Crystal record: Co5RuGe2Si (Amm2)

This crystal was modelled from Ni6Ge2Si (P-62m) by replacing Ni by Ru, then replacing 83.3% of the Ru by Co in an ordered pattern.

We optimised the atoms and lattice with plane-wave r2SCAN, keeping the symmetry. For comparison we relaxed it with the hybrid HSE06 and PBEsol.

Computing times, on virtual CPUs of a shared AMD EPYC server
Method | k-points | One run
r2SCAN | 5×5×11 | 3.8 min on 1 CPU
PBEsol | 5×5×11 | 1.8 min on 1 CPU
r2SCAN+rVV10 | 5×5×11 | 2.4 min on 1 CPU
HSE06 | 5×5×10 | 2.6 min on 8 CPUs
HISS | 5×5×10 | 3.1 min on 8 CPUs
PBEsol+DMFT (w2dynamics) | 12×6×6 | not given
One run is the wall time to compute the 9-atom cell from scratch, at fixed geometry with those k-points, plus any analysis of its bands, orbitals and charges, which differs between methods. DMFT's k-points and times are for primitive cells, which can have fewer atoms, and one run covers its bands and all the iterations of its loop.

r2SCAN tends to overstate a metal's moments. HSE06 tends to make a metal's bands too wide and its moments too large, so a GGA is often nearer to measurement. The density of states is a broadened average over interpolated bands, and can be 20% or more from the value at the Fermi level itself. Bulk Co5RuGe2Si was computed with parallel spins. At its relaxed geometry under PBEsol, one antiparallel start ends within 15 meV per magnetic atom, so the true order is left open. That test may not hold for r2SCAN, which finds much larger moments.

Orthorhombic, Amm2 (No. 38), with a = 2.810 Å, b = 11.605 Å, c = 6.599 Å
Si 2b (1/2, 0, 0.016)
Co 4d (0, 0.1453, 0.131), 4e (1/2, 0.3028, 0.318), 2b (1/2, 0, 0.361)
Ru 2a (0, 0, 0.733)
Ge 4d (0, 0.1614, 0.496)

Method | Formation energy (eV/atom) | Spin moment per atom (μB) | Volume per atom (Å³) | Density of states within 0.4 eV of E_F (states/eV per atom)
r2SCAN | −0.084 | 0.77 | 11.95 | 0.73
HSE06 | −0.263 | 0.94 | 12.79 | 0.19
PBEsol | −0.204 | 0.56 | 11.53 | 1.19

It has no band gap in r2SCAN, and the states at the Fermi level are mainly Co d. It has none in HSE06 or HISS either. Dynamical mean-field theory (PBEsol+DMFT in w2dynamics; U = 7.3 eV and J = 0.88 eV on Co d; U = 4.7 eV and J = 0.62 eV on Ru d) describes the paramagnet at 600 K. Such results depend on U and J. The paramagnet is a Fermi liquid. It has a mass enhancement of 2.0 and unscreened d moments of up to 0.7 μB.

At 0 K, the machine-learned potential PET-OMat-S finds almost no stiffness against one strain. Its r2SCAN energy of mixing from Ru6Ge2Si and Co6Ge2Si in the P-62m structure is −20 meV/atom.